Relaxed structures from a DFT study of Mg on Zr's site in ZrO2 (Pca21)

They can include metastable forms and reference structures, such as a clean host or a free molecule. Learned potentials proposed many of the starting structures, and made any amorphous part.

A periodic cell (MgO64Zr31, charge -2), relaxed in r2SCAN:
96
Lattice="10.5722 0 0 5.2861 -10.1442 0 5.2861 0 -10.1948" pbc="T T T"
Zr 16.026 -3.903 -10.19
Mg 10.756 -8.906 -10.121
O 14.621 -9.955 -8.931
O 19.898 -9.949 -8.938
O 12.005 -5.251 -8.914
O 17.286 -5.269 -8.911
O 9.362 -4.882 -8.913
O 14.648 -4.882 -8.906
O 6.718 -0.215 -8.884
O 11.973 -0.203 -8.935
O 16.569 -7.968 -8.369
O 13.937 -7.267 -8.379
O 5.994 -2.884 -8.367
O 11.287 -2.883 -8.36
O 8.641 -2.202 -8.37
O 13.931 -2.194 -8.366
O 11.307 -7.929 -8.268
O 8.63 -7.244 -8.341
Zr 13.016 -8.959 -7.663
Zr 18.364 -8.983 -7.693
Zr 15.703 -6.26 -7.66
Zr 7.763 -3.893 -7.653
Zr 10.394 -1.18 -7.671
Zr 5.127 -1.139 -7.696
Zr 10.418 -6.267 -7.641
Zr 13.063 -3.888 -7.65
O 14.439 -9.962 -6.385
O 9.158 -9.949 -6.376
O 6.495 -5.261 -6.361
O 11.792 -5.256 -6.358
O 9.136 -4.879 -6.352
O 14.435 -4.885 -6.362
O 6.5 -0.191 -6.353
O 11.807 -0.2 -6.395
O 7.238 -7.959 -5.841
O 12.532 -7.969 -5.775
O 15.158 -7.264 -5.835
O 9.88 -7.248 -5.787
O 7.226 -2.883 -5.817
O 12.516 -2.887 -5.81
O 4.584 -2.189 -5.824
O 9.875 -2.19 -5.833
Zr 10.743 -8.958 -5.091
Zr 16.036 -8.97 -5.133
Zr 8.087 -6.266 -5.088
Zr 13.391 -6.259 -5.091
Zr 5.448 -3.887 -5.09
Zr 10.733 -3.883 -5.089
Zr 8.102 -1.183 -5.102
Zr 13.393 -1.181 -5.109
O 9.362 -9.968 -3.825
O 14.66 -9.953 -3.844
O 12.006 -5.259 -3.817
O 6.739 -5.24 -3.813
O 9.372 -4.89 -3.81
O 14.657 -4.9 -3.804
O 6.728 -0.191 -3.812
O 11.998 -0.182 -3.846
O 11.272 -7.964 -3.257
O 5.994 -7.94 -3.328
O 8.639 -7.269 -3.27
O 13.913 -7.265 -3.275
O 5.991 -2.872 -3.272
O 11.279 -2.879 -3.263
O 3.349 -2.194 -3.275
O 8.646 -2.203 -3.299
Zr 7.718 -8.96 -2.519
Zr 13.073 -8.975 -2.539
Zr 5.118 -6.303 -2.489
Zr 10.408 -6.265 -2.548
Zr 7.774 -3.878 -2.544
Zr 13.05 -3.889 -2.544
Zr 5.121 -1.177 -2.548
Zr 10.427 -1.145 -2.521
O 14.365 -10.047 -1.338
O 9.148 -9.938 -1.276
O 11.793 -5.27 -1.271
O 6.488 -5.229 -1.265
O 3.856 -4.857 -1.262
O 9.133 -4.899 -1.267
O 1.255 -0.229 -1.292
O 6.474 -0.182 -1.272
O 7.218 -7.91 -0.779
O 12.498 -7.972 -0.712
O 4.541 -7.258 -0.746
O 9.874 -7.252 -0.716
O 1.94 -2.899 -0.709
O 7.211 -2.866 -0.728
O 4.565 -2.174 -0.723
O 9.864 -2.222 -0.724
Zr 10.721 -8.962 -0.011
Zr 8.063 -6.282 -0.008
Zr 13.426 -6.289 -0.008
Zr 5.439 -3.87 -0.002
Zr 8.109 -1.16 -0.01
Zr 2.757 -1.146 -0.018

A periodic cell (MgO64Zr31), relaxed in r2SCAN:
96
Lattice="10.5722 0 0 5.2861 -10.1442 0 5.2861 0 -10.1948" pbc="T T T"
Zr 13.392 -6.139 -10.167
Zr 10.715 -3.883 -10.19
Zr 16.001 -3.842 -10.178
Zr 18.531 -6.198 -10.096
Mg 10.749 -9.203 -10.016
O 19.881 -9.989 -8.911
O 14.633 -9.95 -8.945
O 11.974 -5.254 -8.9
O 17.248 -5.228 -8.873
O 9.325 -4.87 -8.908
O 14.62 -4.877 -8.902
O 6.716 -0.227 -8.889
O 11.963 -0.18 -8.937
O 16.593 -7.908 -8.433
O 8.674 -7.274 -8.441
O 13.919 -7.264 -8.408
O 11.27 -2.882 -8.383
O 8.635 -2.181 -8.368
O 13.912 -2.21 -8.361
O 5.981 -2.882 -8.34
O 11.285 -7.977 -8.211
Zr 18.366 -8.985 -7.7
Zr 13.013 -8.95 -7.652
Zr 5.112 -1.158 -7.662
Zr 10.393 -1.179 -7.669
Zr 10.412 -6.282 -7.632
Zr 15.673 -6.266 -7.624
Zr 7.773 -3.851 -7.609
Zr 13.032 -3.872 -7.617
O 14.44 -9.961 -6.394
O 9.151 -9.945 -6.365
O 6.48 -5.252 -6.354
O 14.41 -4.892 -6.351
O 11.808 -0.202 -6.405
O 11.775 -5.268 -6.331
O 9.124 -4.899 -6.346
O 6.503 -0.193 -6.349
O 7.222 -7.945 -5.91
O 9.858 -7.257 -5.789
O 15.137 -7.263 -5.839
O 7.221 -2.875 -5.797
O 12.492 -2.888 -5.808
O 4.566 -2.186 -5.823
O 9.861 -2.202 -5.836
O 12.541 -7.981 -5.737
Zr 16.029 -8.974 -5.16
Zr 10.741 -8.957 -5.097
Zr 8.078 -6.286 -5.099
Zr 13.372 -6.26 -5.059
Zr 5.437 -3.869 -5.109
Zr 10.721 -3.883 -5.068
Zr 8.1 -1.164 -5.103
Zr 13.384 -1.194 -5.122
O 14.654 -9.939 -3.85
O 11.982 -0.197 -3.863
O 9.334 -9.96 -3.822
O 12.008 -5.264 -3.776
O 6.718 -5.237 -3.821
O 9.35 -4.894 -3.8
O 14.648 -4.862 -3.804
O 6.706 -0.195 -3.813
O 6.068 -7.926 -3.427
O 8.629 -7.28 -3.267
O 5.99 -2.867 -3.277
O 3.333 -2.198 -3.27
O 8.656 -2.183 -3.291
O 11.281 -7.948 -3.25
O 14 -7.268 -3.217
O 11.287 -2.891 -3.23
Zr 7.727 -9.024 -2.608
Zr 13.073 -8.971 -2.562
Zr 10.382 -6.265 -2.551
Zr 5.227 -6.245 -2.632
Zr 7.768 -3.843 -2.551
Zr 5.112 -1.181 -2.555
Zr 13.054 -3.898 -2.512
Zr 10.41 -1.137 -2.524
O 14.365 -10.017 -1.323
O 9.114 -9.921 -1.27
O 6.514 -5.188 -1.283
O 9.141 -4.84 -1.252
O 1.265 -0.202 -1.296
O 6.452 -0.155 -1.27
O 11.731 -5.266 -1.227
O 3.869 -5.122 -1.244
O 6.931 -7.767 -0.819
O 5.438 -7.511 -0.836
O 4.538 -2.228 -0.764
O 12.584 -7.928 -0.724
O 9.736 -7.29 -0.742
O 1.964 -2.937 -0.677
O 7.207 -2.851 -0.727
O 9.88 -2.168 -0.706
Zr 10.717 -8.956 -0.012
Zr 2.77 -1.156 -0.014
Zr 8.084 -1.151 -0.007

A periodic cell (MgO64Zr31, charge +2, atomic moments summing to 1.7 μB), relaxed in r2SCAN:
96
Lattice="10.5722 0 0 5.2861 -10.1442 0 5.2861 0 -10.1948" pbc="T T T"
Zr 16.047 -9.021 -10.159
Zr 13.371 -1.285 -10.191
O 14.649 -9.991 -8.88
O 17.297 -5.32 -8.905
O 11.963 -5.238 -8.901
O 9.342 -4.902 -8.909
O 14.612 -4.877 -8.92
O 12.187 -0.077 -8.897
O 5.327 -0.013 -8.943
O 6.759 -0.292 -8.785
O 11.381 -7.905 -8.485
O 11.334 -2.8 -8.456
O 8.74 -7.385 -8.436
O 13.835 -7.257 -8.381
O 5.985 -2.983 -8.429
O 8.644 -2.223 -8.442
O 16.506 -7.93 -8.336
O 14.005 -2.117 -8.337
Zr 7.753 -3.892 -7.685
Zr 10.382 -6.201 -7.632
Zr 15.672 -6.215 -7.636
Zr 13.042 -3.839 -7.649
Zr 10.388 -1.219 -7.607
Zr 13.113 -8.929 -7.54
Zr 18.259 -8.853 -7.502
Zr 5.283 -1.442 -7.346
O 9.105 -10.026 -6.499
O 6.498 -5.247 -6.352
O 11.759 -5.215 -6.368
O 9.115 -4.876 -6.363
O 14.413 -4.854 -6.363
O 14.397 -9.967 -6.292
O 6.487 -0.09 -6.291
O 11.7 -0.147 -6.336
O 7.007 -2.699 -6.027
O 9.807 -7.286 -5.901
O 15.101 -7.263 -5.852
O 12.429 -2.824 -5.876
O 9.759 -2.239 -5.885
O 7.155 -7.926 -5.757
O 12.464 -7.885 -5.846
O 4.47 -2.242 -5.659
Zr 10.709 -8.914 -5.071
Zr 8.089 -6.233 -5.068
Zr 13.353 -6.226 -5.091
Zr 10.713 -3.864 -5.078
Zr 13.302 -1.15 -5.105
Zr 15.947 -8.942 -5.031
Zr 5.434 -3.948 -5.045
Zr 8.06 -1.191 -5.047
O 9.328 -9.954 -3.875
O 6.71 -5.247 -3.811
O 11.975 -5.241 -3.821
O 9.349 -4.898 -3.822
O 14.618 -4.891 -3.803
O 6.704 -0.174 -3.777
O 11.968 -0.166 -3.812
O 14.626 -9.972 -3.736
O 11.294 -7.953 -3.28
O 5.998 -7.943 -3.262
O 8.679 -7.287 -3.32
O 13.919 -7.296 -3.315
O 6.014 -2.869 -3.306
O 11.27 -2.849 -3.29
O 8.639 -2.23 -3.324
O 3.307 -2.15 -3.229
Zr 7.768 -8.979 -2.568
Zr 10.419 -6.267 -2.57
Zr 7.774 -3.89 -2.552
Zr 13.034 -3.864 -2.551
Zr 5.117 -1.168 -2.59
Zr 13.076 -8.987 -2.493
Zr 5.093 -6.276 -2.536
Zr 10.431 -1.16 -2.459
O 9.188 -9.923 -1.282
O 11.783 -5.289 -1.273
O 6.465 -5.242 -1.262
O 3.842 -4.863 -1.26
O 9.131 -4.929 -1.284
O 1.294 -0.207 -1.252
O 6.484 -0.229 -1.235
O 14.372 -10.011 -1.147
O 7.251 -7.853 -0.832
O 4.504 -7.293 -0.813
O 9.819 -2.281 -0.776
O 4.564 -2.196 -0.779
O 12.435 -7.914 -0.741
O 9.839 -7.31 -0.711
O 1.91 -2.9 -0.731
O 7.2 -2.903 -0.748
Mg 5.538 -8.837 -0.23
Zr 2.837 -1.202 -0.096
Zr 13.397 -6.257 -0.02
Zr 8.048 -6.194 -0.001
Zr 5.412 -3.886 -0.022
Zr 10.73 -3.93 -0.029

A periodic cell (MgO64Zr31, charge -1, atomic moments summing to 0.8 μB), relaxed in r2SCAN:
96
Lattice="10.5722 0 0 5.2861 -10.1442 0 5.2861 0 -10.1948" pbc="T T T"
Zr 13.351 -6.269 -10.19
Zr 18.646 -6.224 -10.159
Zr 16.007 -3.884 -10.185
Mg 10.82 -9.009 -10.062
O 14.633 -9.954 -8.939
O 19.911 -9.953 -8.948
O 12.005 -5.252 -8.909
O 17.285 -5.255 -8.901
O 9.363 -4.885 -8.92
O 14.647 -4.891 -8.904
O 6.724 -0.212 -8.892
O 11.982 -0.194 -8.939
O 16.578 -7.952 -8.384
O 13.936 -7.269 -8.373
O 5.993 -2.881 -8.362
O 11.285 -2.883 -8.371
O 8.646 -2.195 -8.368
O 13.932 -2.196 -8.373
O 11.294 -7.944 -8.268
O 8.629 -7.23 -8.347
Zr 13.019 -8.957 -7.658
Zr 18.376 -8.974 -7.699
Zr 10.406 -1.179 -7.671
Zr 5.125 -1.139 -7.694
Zr 10.421 -6.271 -7.633
Zr 15.697 -6.263 -7.642
Zr 7.771 -3.872 -7.637
Zr 13.06 -3.881 -7.645
O 14.448 -9.956 -6.393
O 9.162 -9.942 -6.377
O 6.495 -5.253 -6.359
O 9.139 -4.877 -6.352
O 14.428 -4.883 -6.361
O 6.505 -0.189 -6.358
O 11.815 -0.197 -6.4
O 11.793 -5.259 -6.349
O 7.235 -7.953 -5.852
O 12.534 -7.972 -5.763
O 15.153 -7.254 -5.82
O 9.879 -7.247 -5.782
O 7.224 -2.878 -5.816
O 12.511 -2.883 -5.812
O 4.576 -2.18 -5.829
O 9.874 -2.187 -5.836
Zr 10.739 -8.961 -5.092
Zr 16.04 -8.97 -5.144
Zr 8.091 -6.269 -5.095
Zr 13.378 -6.252 -5.088
Zr 5.444 -3.867 -5.109
Zr 10.732 -3.878 -5.082
Zr 8.104 -1.175 -5.112
Zr 13.387 -1.176 -5.111
O 14.651 -9.943 -3.855
O 9.352 -9.962 -3.822
O 12.006 -5.259 -3.802
O 6.721 -5.245 -3.814
O 9.362 -4.889 -3.809
O 14.652 -4.883 -3.82
O 6.718 -0.198 -3.819
O 11.991 -0.174 -3.846
O 11.278 -7.961 -3.25
O 6.002 -7.93 -3.341
O 8.632 -7.268 -3.263
O 5.987 -2.877 -3.273
O 11.281 -2.882 -3.254
O 3.344 -2.194 -3.275
O 8.646 -2.204 -3.308
O 13.938 -7.251 -3.239
Zr 13.077 -8.982 -2.565
Zr 5.147 -6.254 -2.59
Zr 10.399 -6.263 -2.553
Zr 5.116 -1.178 -2.555
Zr 7.71 -8.964 -2.521
Zr 7.772 -3.865 -2.548
Zr 13.046 -3.884 -2.533
Zr 10.423 -1.142 -2.525
O 14.363 -10.048 -1.35
O 9.141 -9.935 -1.272
O 6.461 -5.259 -1.261
O 11.768 -5.268 -1.252
O 3.855 -4.931 -1.265
O 9.117 -4.899 -1.262
O 1.257 -0.24 -1.289
O 6.474 -0.161 -1.28
O 7.158 -7.902 -0.752
O 12.586 -7.946 -0.714
O 4.588 -7.4 -0.746
O 9.87 -7.268 -0.717
O 1.948 -2.918 -0.696
O 7.211 -2.873 -0.734
O 4.564 -2.187 -0.737
O 9.865 -2.214 -0.729
Zr 10.727 -8.974 -0.004
Zr 5.441 -3.869 -0.003
Zr 2.764 -1.158 -0.02
Zr 8.111 -1.158 -0.014

A periodic cell (MgO64Zr31, charge +1, atomic moments summing to 0.9 μB), relaxed in r2SCAN:
96
Lattice="10.5722 0 0 5.2861 -10.1442 0 5.2861 0 -10.1948" pbc="T T T"
Zr 13.391 -6.135 -10.171
Zr 10.715 -3.879 -10.188
Zr 15.998 -3.836 -10.174
Zr 18.53 -6.198 -10.096
Mg 10.741 -9.214 -10.021
O 19.879 -9.986 -8.902
O 14.632 -9.947 -8.942
O 11.974 -5.259 -8.899
O 17.247 -5.23 -8.871
O 9.322 -4.868 -8.907
O 14.617 -4.881 -8.902
O 6.712 -0.228 -8.887
O 11.959 -0.178 -8.936
O 16.593 -7.898 -8.435
O 8.68 -7.279 -8.437
O 13.916 -7.277 -8.412
O 11.272 -2.882 -8.384
O 8.638 -2.18 -8.37
O 13.914 -2.213 -8.365
O 5.982 -2.882 -8.339
O 11.294 -7.966 -8.232
Zr 18.366 -8.995 -7.695
Zr 5.11 -1.161 -7.659
Zr 10.395 -1.182 -7.668
Zr 13.019 -8.973 -7.647
Zr 10.411 -6.258 -7.631
Zr 15.673 -6.252 -7.617
Zr 13.031 -3.872 -7.617
Zr 7.772 -3.846 -7.611
O 14.442 -9.964 -6.389
O 9.15 -9.947 -6.359
O 6.482 -5.25 -6.353
O 14.41 -4.891 -6.352
O 11.807 -0.2 -6.404
O 11.775 -5.266 -6.329
O 9.127 -4.892 -6.348
O 6.501 -0.193 -6.349
O 7.21 -7.938 -5.907
O 9.853 -7.264 -5.806
O 15.131 -7.266 -5.838
O 7.216 -2.871 -5.8
O 12.488 -2.886 -5.81
O 4.561 -2.188 -5.825
O 9.858 -2.201 -5.835
O 12.531 -7.975 -5.746
Zr 16.023 -8.98 -5.167
Zr 10.738 -8.963 -5.099
Zr 8.079 -6.274 -5.114
Zr 13.368 -6.254 -5.068
Zr 5.435 -3.866 -5.107
Zr 10.722 -3.879 -5.065
Zr 8.099 -1.166 -5.1
Zr 13.38 -1.197 -5.118
O 11.978 -0.194 -3.861
O 9.335 -9.963 -3.816
O 14.656 -9.933 -3.844
O 12.01 -5.27 -3.77
O 6.72 -5.242 -3.82
O 9.348 -4.897 -3.8
O 14.645 -4.862 -3.804
O 6.704 -0.193 -3.811
O 6.075 -7.913 -3.422
O 11.28 -7.939 -3.252
O 8.633 -7.299 -3.29
O 5.994 -2.87 -3.279
O 3.336 -2.2 -3.273
O 8.659 -2.179 -3.291
O 14.014 -7.28 -3.221
O 11.29 -2.891 -3.229
Zr 7.732 -9.047 -2.597
Zr 13.073 -8.988 -2.551
Zr 5.226 -6.218 -2.622
Zr 5.116 -1.188 -2.552
Zr 10.385 -6.246 -2.542
Zr 13.056 -3.897 -2.51
Zr 7.77 -3.838 -2.549
Zr 10.412 -1.14 -2.52
O 14.373 -10.011 -1.314
O 9.121 -9.927 -1.268
O 6.516 -5.185 -1.28
O 9.142 -4.839 -1.253
O 1.27 -0.204 -1.294
O 6.458 -0.155 -1.27
O 11.731 -5.263 -1.223
O 3.868 -5.125 -1.242
O 5.457 -7.522 -0.853
O 6.941 -7.768 -0.832
O 4.534 -2.23 -0.765
O 12.582 -7.924 -0.726
O 9.729 -7.293 -0.747
O 1.96 -2.937 -0.676
O 7.204 -2.847 -0.727
O 9.875 -2.168 -0.708
Zr 10.716 -8.956 -0.015
Zr 2.769 -1.161 -0.011
Zr 8.084 -1.153 -0.003

A periodic cell (MgO64Zr31, charge +1, atomic moments summing to 0.9 μB), relaxed in r2SCAN:
96
Lattice="10.5722 0 0 5.2861 -10.1442 0 5.2861 0 -10.1948" pbc="T T T"
Zr 16.031 -8.957 -10.179
Zr 13.363 -1.278 -10.191
O 5.319 -0.013 -8.957
O 14.643 -9.985 -8.884
O 11.959 -5.257 -8.913
O 17.29 -5.324 -8.906
O 9.338 -4.899 -8.905
O 14.606 -4.876 -8.92
O 12.18 -0.081 -8.892
O 6.749 -0.294 -8.787
O 11.374 -7.908 -8.476
O 11.331 -2.808 -8.453
O 8.743 -7.393 -8.431
O 13.834 -7.267 -8.378
O 5.979 -2.983 -8.427
O 8.642 -2.219 -8.437
O 16.505 -7.93 -8.327
O 14.001 -2.119 -8.336
Zr 7.748 -3.898 -7.694
Zr 13.042 -3.855 -7.665
Zr 10.38 -6.194 -7.638
Zr 15.666 -6.209 -7.646
Zr 10.392 -1.211 -7.623
Zr 13.112 -8.938 -7.543
Zr 18.252 -8.86 -7.505
Zr 5.278 -1.443 -7.349
O 9.102 -10.028 -6.5
O 6.498 -5.247 -6.355
O 11.759 -5.214 -6.375
O 9.114 -4.872 -6.363
O 14.414 -4.852 -6.362
O 14.397 -9.97 -6.295
O 11.7 -0.151 -6.332
O 6.484 -0.092 -6.292
O 7.014 -2.702 -6.027
O 9.816 -7.283 -5.899
O 15.107 -7.262 -5.856
O 12.439 -2.829 -5.875
O 9.77 -2.234 -5.886
O 7.162 -7.927 -5.76
O 12.47 -7.888 -5.85
O 4.476 -2.239 -5.657
Zr 10.712 -8.911 -5.066
Zr 8.096 -6.234 -5.066
Zr 13.359 -6.23 -5.089
Zr 10.717 -3.866 -5.075
Zr 13.302 -1.151 -5.094
Zr 15.95 -8.939 -5.03
Zr 5.436 -3.951 -5.04
Zr 8.063 -1.191 -5.047
O 9.336 -9.954 -3.875
O 6.723 -5.239 -3.817
O 11.986 -5.238 -3.824
O 9.358 -4.901 -3.818
O 14.624 -4.895 -3.798
O 6.711 -0.173 -3.776
O 11.973 -0.162 -3.805
O 14.634 -9.976 -3.737
O 11.289 -7.956 -3.277
O 5.988 -7.939 -3.278
O 8.669 -7.285 -3.316
O 13.912 -7.299 -3.327
O 6.015 -2.865 -3.308
O 11.273 -2.848 -3.293
O 8.643 -2.229 -3.327
O 3.309 -2.149 -3.226
Zr 5.122 -1.162 -2.584
Zr 7.751 -8.96 -2.534
Zr 13.078 -8.981 -2.477
Zr 5.091 -6.291 -2.504
Zr 10.416 -6.279 -2.538
Zr 7.78 -3.892 -2.55
Zr 13.038 -3.866 -2.548
Zr 10.436 -1.161 -2.454
O 9.189 -9.924 -1.285
O 11.797 -5.278 -1.281
O 6.476 -5.226 -1.275
O 9.126 -4.923 -1.284
O 3.84 -4.847 -1.257
O 1.287 -0.219 -1.244
O 6.477 -0.221 -1.233
O 14.381 -10.016 -1.147
O 7.216 -7.881 -0.83
O 4.499 -7.248 -0.809
O 7.194 -2.892 -0.751
O 9.813 -2.288 -0.776
O 4.563 -2.196 -0.776
O 12.455 -7.947 -0.739
O 9.863 -7.258 -0.7
O 1.905 -2.895 -0.728
Mg 5.521 -8.803 -0.237
Zr 2.838 -1.199 -0.097
Zr 8.048 -6.267 -0.035
Zr 13.401 -6.292 -0.034
Zr 5.413 -3.897 -0.027
Zr 10.726 -3.939 -0.03

A periodic cell (MgO128Zr63, charge -2), relaxed in r2SCAN:
192
Lattice="0 10.1442 10.1948 0 10.1442 -10.1948 -10.5722 10.1442 0" pbc="T T T"
O -1.25 10.349 -8.948
O -3.87 15.032 -8.919
O -6.505 15.403 -8.922
O -9.143 20.084 -8.894
O -7.223 18.094 -8.361
O -1.954 13.054 -8.335
Zr -0.166 9.015 -7.708
Zr -2.782 11.312 -7.689
Zr -5.445 14.03 -7.66
Zr -8.101 16.412 -7.647
O -1.415 10.342 -6.379
O -4.074 15.028 -6.372
O -6.717 15.399 -6.371
O -9.361 20.097 -6.36
O -0.709 7.956 -5.824
O -3.339 12.328 -5.817
O -5.988 13.024 -5.827
O -0.697 13.046 -5.783
O -8.635 17.4 -5.811
O -3.359 17.409 -5.834
O -5.998 18.1 -5.823
O -8.618 22.464 -5.772
Zr -2.466 8.959 -5.118
Zr -5.115 11.324 -5.111
Zr -7.775 14.03 -5.094
Zr -2.482 14.029 -5.104
Zr -10.42 16.401 -5.09
Zr -5.125 16.401 -5.107
Zr -7.777 19.109 -5.111
Zr -10.405 21.477 -5.108
O -1.215 5.242 -3.808
O -3.852 9.954 -3.827
O -6.494 10.322 -3.828
O -1.216 10.332 -3.827
O -9.127 15.043 -3.819
O -3.857 15.035 -3.822
O -6.495 15.407 -3.822
O -1.212 15.4 -3.814
O -9.149 20.102 -3.817
O -3.863 20.097 -3.825
O -6.509 20.479 -3.823
O -9.147 25.177 -3.811
O -1.936 7.953 -3.278
O -4.575 12.333 -3.279
O -7.212 13.023 -3.284
O -1.942 13.03 -3.263
O -9.871 17.414 -3.272
O -4.586 17.41 -3.279
O -7.23 18.101 -3.277
O -1.932 18.079 -3.31
O -9.877 22.473 -3.256
O -7.234 23.18 -3.262
Zr -2.805 6.247 -2.555
Zr -5.454 8.961 -2.554
Zr -0.164 8.962 -2.557
Zr -2.808 11.326 -2.561
Zr -5.457 14.029 -2.554
Zr -0.168 14.036 -2.551
Zr -8.098 16.395 -2.554
Zr -2.802 16.414 -2.552
Zr -5.458 19.105 -2.557
Zr -8.099 21.476 -2.556
Zr -0.178 3.829 -2.487
Zr -8.136 11.332 -2.512
O -1.437 5.287 -1.262
O -4.069 9.959 -1.278
O -6.695 10.348 -1.275
O -1.432 10.334 -1.278
O -4.076 15.027 -1.271
O -9.369 15.055 -1.271
O -6.724 15.397 -1.275
O -1.435 15.398 -1.27
O -9.367 20.107 -1.274
O -4.117 20.108 -1.275
O -1.508 20.386 -1.345
O -6.735 20.473 -1.274
O -9.363 25.17 -1.266
O -8.645 12.374 -0.771
O -0.75 2.878 -0.741
O -3.358 7.272 -0.734
O -6.005 7.957 -0.734
O -0.711 7.966 -0.723
O -3.35 12.331 -0.729
O -5.981 13.033 -0.722
O -0.712 13.028 -0.722
O -8.649 17.418 -0.73
O -3.364 17.409 -0.734
O -6.008 18.093 -0.729
O -0.713 18.075 -0.725
O -8.642 22.479 -0.721
O -3.38 22.469 -0.726
O -6.008 23.173 -0.732
O -8.63 27.53 -0.704
Zr -2.44 3.851 -0.01
Zr -5.128 6.262 -0.012
Zr -7.811 9.001 -0.016
Zr -2.488 8.962 -0.01
Zr -5.132 11.328 -0.011
Zr -7.793 14.003 -0.012
Zr -2.488 14.031 -0.009
Zr -10.42 16.398 -0.005
Zr -5.129 16.397 -0.009
Zr -7.779 19.102 -0.009
Zr -2.47 19.133 -0.013
Zr -10.417 21.476 -0.011
Zr -5.138 21.475 -0.011
Zr -7.772 24.184 -0.008
Zr -10.412 26.553 0.006
Mg -10.377 11.388 0.088
O -1.215 5.264 1.279
O -3.866 9.959 1.272
O -6.51 10.334 1.267
O -1.223 10.332 1.268
O -9.146 15.035 1.277
O -3.858 15.032 1.274
O -6.499 15.417 1.285
O -1.221 15.399 1.28
O -9.155 20.103 1.269
O -3.887 20.09 1.266
O -6.516 20.474 1.274
O -9.146 25.168 1.286
O -4.578 7.267 1.817
O -1.938 7.951 1.812
O -4.58 12.338 1.821
O -7.214 13.028 1.819
O -1.94 13.023 1.816
O -9.862 17.412 1.821
O -4.581 17.405 1.826
O -7.226 18.102 1.822
O -1.931 18.095 1.822
O -9.869 22.478 1.816
O -4.58 22.472 1.82
O -7.217 23.166 1.81
O -9.872 27.549 1.83
O -9.848 12.351 1.924
Zr -0.156 3.873 2.55
Zr -2.804 6.242 2.533
Zr -5.466 8.962 2.533
Zr -0.169 8.959 2.534
Zr -8.129 11.329 2.526
Zr -2.813 11.329 2.539
Zr -5.456 14.037 2.537
Zr -0.165 14.033 2.543
Zr -8.093 16.398 2.542
Zr -2.802 16.409 2.542
Zr -5.449 19.107 2.539
Zr -8.093 21.475 2.533
O -1.437 5.271 3.838
O -4.077 9.958 3.82
O -6.716 10.332 3.823
O -1.432 10.325 3.809
O -9.354 15.036 3.836
O -4.075 15.032 3.823
O -6.717 15.407 3.828
O -1.433 15.403 3.829
O -9.355 20.102 3.81
O -4.058 20.096 3.813
O -6.711 20.479 3.818
O -9.372 25.176 3.831
O -0.721 13.017 4.348
O -8.639 22.487 4.342
O -0.707 7.954 4.353
O -3.358 12.334 4.363
O -5.994 13.034 4.373
O -8.636 17.412 4.376
O -3.352 17.405 4.373
O -5.994 18.099 4.368
Zr -2.478 8.955 5.092
Zr -5.13 11.329 5.087
Zr -7.769 14.035 5.1
Zr -2.478 14.028 5.095
Zr -10.415 16.412 5.105
Zr -5.127 16.402 5.09
Zr -7.767 19.116 5.095
Zr -10.411 21.469 5.078
O -1.213 10.334 6.347
O -3.861 15.031 6.368
O -6.502 15.406 6.374
O -9.151 20.114 6.353
O -4.599 12.336 6.911
O -1.952 13.015 6.902
O -9.867 17.414 6.932
O -4.58 17.406 6.916
O -7.224 18.099 6.915
O -9.861 22.493 6.866
Zr -5.446 14.033 7.64
Zr -0.152 9.009 7.68
Zr -2.8 11.313 7.65
Zr -8.101 16.414 7.652
O -4.073 15.031 8.915
O -6.716 15.403 8.922
O -9.317 20.064 8.906
